Relaxed structures: BaCaZr2O6

A uniaxial stress strained BaCaZr2O6 along [100]. Positive strain is tensile. Indices refer to the conventional cell of the ordered crystal (Imm2). The atoms and the rest of the lattice relaxed, so that the only stress is the imposed one.

BaCaZr2O6 (Imm2), -0.75% uniaxial strain along [100], relaxed in PBE (VASP):
{"group": "Imm2", "cell": {"a": 5.873, "b": 8.249, "c": 5.877}, "sites": [["Ba", "2a", 0, 0, 0.4984], ["Ca", "2b", 0, 0.5, 0.5263], ["O", "2a", 0, 0, 0.9433], ["O", "2b", 0, 0.5, 0.1056], ["O", "8e", 0.2334, 0.2948, 0.7306], ["Zr", "4d", 0, 0.2503, 0.0021]]}

BaCaZr2O6 (Imm2), -1.5% uniaxial strain along [100], relaxed in PBE (VASP):
{"group": "Imm2", "cell": {"a": 5.828, "b": 8.261, "c": 5.893}, "sites": [["Ba", "2a", 0, 0, 0.4988], ["Ca", "2b", 0, 0.5, 0.5262], ["O", "2a", 0, 0, 0.9425], ["O", "2b", 0, 0.5, 0.1049], ["O", "8e", 0.2337, 0.2951, 0.7307], ["Zr", "4d", 0, 0.2501, 0.0024]]}

BaCaZr2O6 (Imm2), -2.25% uniaxial strain along [100], relaxed in PBE (VASP):
{"group": "Imm2", "cell": {"a": 5.784, "b": 8.273, "c": 5.908}, "sites": [["Ba", "2a", 0, 0, 0.4992], ["Ca", "2b", 0, 0.5, 0.526], ["O", "2a", 0, 0, 0.9417], ["O", "2b", 0, 0.5, 0.1042], ["O", "8e", 0.234, 0.2954, 0.7309], ["Zr", "4d", 0, 0.25, 0.0026]]}

BaCaZr2O6 (Imm2), -2.25% uniaxial strain along [100], other dimensions held, relaxed in PBE (VASP):
{"group": "Imm2", "cell": {"a": 5.784, "b": 8.238, "c": 5.862}, "sites": [["Ba", "2a", 0, 0, 0.4986], ["Ca", "2b", 0, 0.5, 0.5251], ["O", "2a", 0, 0, 0.9418], ["O", "2b", 0, 0.5, 0.107], ["O", "8e", 0.2334, 0.296, 0.7306], ["Zr", "4d", 0, 0.2503, 0.0024]]}
